KIF6 (R-3m)

KIF6 was built from CsIF6 (R-3m) by replacing Cs by K.

Method
VASP relaxed the cell in r2SCAN, with PBE PAW potentials (F, K_sv, I), a 520 eV cutoff, Gaussian smearing of 0.02 eV. That geometry also served for the hybrid HSE06 (VASP). A copy was also relaxed with PBEsol (VASP).

Computing times, on virtual CPUs of a shared Intel Xeon server
Method | k-points | One run
r2SCAN (VASP) | 5×5×5 | 5.5 min on 1 CPU
PBEsol (VASP) | 5×5×5 | 1.9 min on 1 CPU
HSEsol (VASP) | 3×3×3 | 81 s on 8 CPUs
HSE06 (VASP) | 3×3×3 | 2.1 min on 8 CPUs
HSE06+BSE (VASP) | 6×6×6 | 16 min on 16 CPUs
One run is the wall time to compute the 8-atom cell from scratch, at fixed geometry with those k-points, plus any analysis of its bands, orbitals and charges, which differs between methods. Semilocal runs correct the energies, forces and stresses of HSE06 (VASP) for a coarse k-mesh, and a single run's time leaves them out. The time of a method with +BSE in its name includes its semilocal bands and screening, but not the run whose gap it borrows.

A machine-learned potential finds that this structure, once disturbed, distorts and gains at least 52 meV per atom. Spin-orbit coupling is left out of the properties listed below, though the crystal holds I. The formation energy's elemental references include the I2 molecule. Optical values are for the mean permittivity over polarisations, from direct transitions, broadened by 0.1 eV or more, and lack excitons, local fields and phonons. They have a k-mesh of their own (10×10×10), which can leave them a few per cent off. For HSE06 they come from the transitions of r2SCAN, all moved by the difference between the direct gaps, which can jump by a few tenths of an eV where that gap changes its k-point or its bands. The onset of absorption is not the band gap. In tests on known crystals, it was typically 23% too low in PBEsol and 8% too low in r2SCAN, but 9% too high with the hybrid HSE06. The HSE06 k-mesh is coarse, which can put its gap about 0.05 eV off.

Structure
data_KIF6
_symmetry_space_group_name_H-M 'R-3m'
_symmetry_Int_Tables_number 166
_cell_length_a 5.567
_cell_length_b 5.567
_cell_length_c 15.713
_cell_angle_alpha 90
_cell_angle_beta 90
_cell_angle_gamma 120
loop_
_atom_site_label
_atom_site_fract_x
_atom_site_fract_y
_atom_site_fract_z
F1 0.0018 0.5009 0.0914
I1 0 0 0.5
K1 0 0 0

Properties
Property | Method and value
Band gap (eV) | r2SCAN gives 4.16, HSE06 gives 5.06, PBEsol gives 3.85
Formation energy (eV/atom) | r2SCAN gives −2.016, PBEsol gives −1.982
Volume per atom (Å³) | r2SCAN gives 17.57, PBEsol gives 18.29
Onset of strong absorption (10 per μm), in eV | r2SCAN gives 4.16, HSE06 gives 5.05, PBEsol gives 3.84

In r2SCAN the gap is indirect; the valence edge is mainly F p; the conduction edge is mainly I p and F p. LDA in the program GPAW disagrees on the volume per atom, giving 15.83 Å³. SCAN in the program GPAW has no result, as its relaxation didn't settle in 14 steps. Excitons were added by the Bethe-Salpeter equation (HSE06+BSE, in VASP), on PBEsol bands moved rigidly to the gap of HSE06. In tests, such excitons' binding energies lay up to 35% above those of published calculations. The ions are held still. In a polar crystal their screening weakens the real binding, at times severalfold if it is well under 1 eV. The equation's k-mesh and limited bands can put its refractive index 5% off, or 10% near the absorption edge. HSE06's gap is often 1 to 3 eV too narrow in a wide-gap crystal, and about 1 eV in a thin film, which puts the excitons too low by as much, and an index up to 15% too high. In HSE06+BSE, the lowest direct exciton's binding energy is 2.36 eV, the lowest bright exciton's energy is 2.78 eV, the onset of strong absorption is 2.67 eV and the mean refractive index at 589 nm is 1.74. The binding energy counts from the smallest direct gap, and that exciton is bright.

Stability
At 0 K, the machine-learned potential PET-MAD-S 1.6 finds it unstable against strain.